Mg3FePt2 (Fd-3m)

The starting structure is that of Mg3MnNi2 (Fd-3m), with Mn replaced by Fe, and Ni replaced by Pt.

VASP relaxed the atoms and the lattice in PBE, with PBE PAW potentials (Mg, Fe_pv, Pt), a 520 eV cutoff, Gaussian smearing of 0.1 eV and 4×4×4 k-points along the computed cell's own vectors. The spins are collinear and spin–orbit coupling is left out, so no moment has an orbital part. An atom's moment is the part within a sphere round it, so the atoms' moments needn't add up to the cell's. In a test, such moments on V to Ni lay typically 0.2 to 0.4 μB from measured ordered moments. In a test, a search of spin orders like the one below ended with antiparallel spins for three in four known antiferromagnets, and with parallel ones for seven in eight ferromagnets.

Computing times, on virtual CPUs of a shared Intel Xeon server
Method | k-points | Work | Runs | Total CPU time
PBE (VASP) | 4×4×4 | 1 cell of 24 atoms, relaxed | 4 | 82 min
A total includes any relaxation, mostly from another method's geometry, and further runs for band edges, spin states, other properties or references, whose cells and meshes can differ.

The PBE formation energy is against the pure elements, each relaxed by the same method, and has no fitted corrections. In a test on known compounds, such values lay typically 0.05 eV per atom from measured enthalpies, and over 0.18 in one case of ten. It doesn't show whether the crystal is stable against other compounds.

The crystal is cubic (Fd-3m). Its 24-atom cell in fractional coordinates:
a, b, c = 8.369, 8.369, 8.369 Å; α, β, γ = 60°, 60°, 60°
Mg 0.9517 0.5483 0.5483
Mg 0.5483 0.9517 0.9517
Mg 0.5483 0.9517 0.5483
Mg 0.9517 0.5483 0.9517
Mg 0.9517 0.9517 0.5483
Mg 0.5483 0.5483 0.9517
Mg 0.2983 0.7017 0.7017
Mg 0.7017 0.2983 0.2983
Mg 0.7017 0.2983 0.7017
Mg 0.2983 0.7017 0.2983
Mg 0.2983 0.2983 0.7017
Mg 0.7017 0.7017 0.2983
Fe 0.125 0.125 0.125
Fe 0.625 0.125 0.125
Fe 0.125 0.625 0.125
Fe 0.125 0.125 0.625
Pt 0.3402 0.3402 0.3402
Pt 0.9795 0.3402 0.3402
Pt 0.3402 0.9795 0.3402
Pt 0.3402 0.3402 0.9795
Pt 0.9098 0.9098 0.9098
Pt 0.2705 0.9098 0.9098
Pt 0.9098 0.2705 0.9098
Pt 0.9098 0.9098 0.2705

Spin moments in μB, in the same order of atoms:
PBE: −0.01 −0.01 −0.01 −0.01 −0.01 −0.01 −0.01 −0.01 −0.01 −0.01 −0.01 −0.01 2.91 2.91 2.91 2.91 0.12 0.12 0.12 0.12 0.12 0.12 0.12 0.12

Property | Method and value
Net spin moment of the 24-atom cell | PBE gives 12.26 μB
Formation energy | PBE gives −0.525 eV/atom
Volume | PBE gives 17.27 Å³ per atom

In PBE the state given has parallel spins, and no gap or one of under 0.1 eV. Its spins started with sizes of 3 μB on Fe. The crystal was first relaxed from a start with parallel spins, and two other patterns of signs were then tried at that geometry. The first state is the one given. The nearest other had antiparallel spins that don't cancel, with a net moment of 5.87 μB for this cell, and lay 50 meV per atom of Fe above it. An order that wasn't tried may lie lower. The relaxation kept the symmetry of the atoms and their starting spins. Any distortions of under 0.02 Å were then averaged out.